Crystal record: CuAuBi2Te6 (Cm)

This crystal was derived from CuAsTe3 (Cmc21) by replacing As by Bi, then replacing 50% of the Cu by Au in an ordered pattern.

Our DFT code relaxed the cell in HSE06, with our DFT code's soft PAW datasets, plane waves to 420 eV, Gaussian smearing of 0.02 eV. A copy was also relaxed with r2SCAN (our DFT code) and the machine-learned potential PET-OMAD-S+D3(BJ).

Computing times, on virtual CPUs of a shared AMD EPYC server
Method | k-points | One run
HSE06 (our DFT code) | 6×4×6 | 2.3 min on 8 CPUs
r2SCAN (our DFT code) | 6×4×6 | 2.5 min on 2 CPUs
TASK (VASP) | 6×4×6 | not given
mBJ (VASP) | 6×4×6 | not given
PBE0-1/3 (our DFT code) | 4×2×4 | 2.4 min on 2 CPUs
PET-OMAD-S+D3(BJ) | n/a | under 1 s on 1 CPU
One run is the wall time to compute the 10-atom cell from scratch, at fixed geometry with those k-points, plus any analysis of its bands, orbitals and charges, which differs between methods.

Spin-orbit coupling is left out of the properties listed below, though the crystal holds Bi and Te.

The crystal is monoclinic (Cm). Its primitive cell in extended XYZ format, in Å:
10
Lattice="4.5166 0 0 0 0.0013 7.4427 2.2583 -9.9531 -0.0014" pbc="T T T"
Au 2.258 -8.898 3.653
Cu 4.517 -1.177 0.049
Bi 2.258 -3.182 3.985
Bi 4.517 -6.753 0.229
Te 2.258 -8.68 0.946
Te 4.517 -1.354 4.881
Te 2.258 -4.503 6.801
Te 4.517 -5.372 3.046
Te 2.258 -2.216 0.895
Te 4.517 -7.625 4.609

Property | Method and value
Band gap (eV) | HSE06 gives 0.63, r2SCAN gives 0.32
Formation energy (eV/atom) | HSE06 gives −0.133, r2SCAN gives −0.099, PET-OMAD-S+D3(BJ) gives 0.038
Volume per atom (Å³) | HSE06 gives 33.46, r2SCAN gives 33.51, PET-OMAD-S+D3(BJ) gives 31.12
Harmonic-mean hole mass (m_e) | r2SCAN gives 0.34

In HSE06 the gap is indirect. PBE0-1/3 typically makes a semiconductor's gap 1.1 eV too wide. The hybrid PBE0-1/3 in our DFT code disagrees on the band gap, giving 1.53 eV. Local-orbital PBEsol in the program CP2K disagrees on the band gap, giving 0.00 eV.

At 0 K, PET-OMAD-S+D3(BJ) finds a vibration that is very soft or unstable.